Relaxed structures: Pb2HfZrO6

In Pb2HfZrO6 at 5 GPa, every Zr atom was replaced by Nb, Ru or Sn. Each began in the structure of Pb2HfZrO6, and the atoms and the lattice relaxed at 5 GPa within its symmetry.

Pb2HfNbO6 (P4/mmm), at 5 GPa, relaxed in PBE (VASP):
{"group": "P4/mmm", "cell": {"a": 4.079, "c": 8.175}, "sites": [["Hf", "1c", 0.5, 0.5, 0], ["Nb", "1d", 0.5, 0.5, 0.5], ["O", "2e", 0, 0.5, 0.5], ["O", "2f", 0, 0.5, 0], ["O", "2h", 0.5, 0.5, 0.2539], ["Pb", "2g", 0, 0, 0.2482]]}

Pb2HfRuO6 (P4/mmm), at 5 GPa, spin-polarized, relaxed in PBE (VASP):
{"group": "P4/mmm", "cell": {"a": 4.03, "c": 8.083}, "sites": [["Hf", "1c", 0.5, 0.5, 0], ["O", "2e", 0, 0.5, 0.5], ["O", "2f", 0, 0.5, 0], ["O", "2h", 0.5, 0.5, 0.2556], ["Pb", "2g", 0, 0, 0.257], ["Ru", "1d", 0.5, 0.5, 0.5]]}
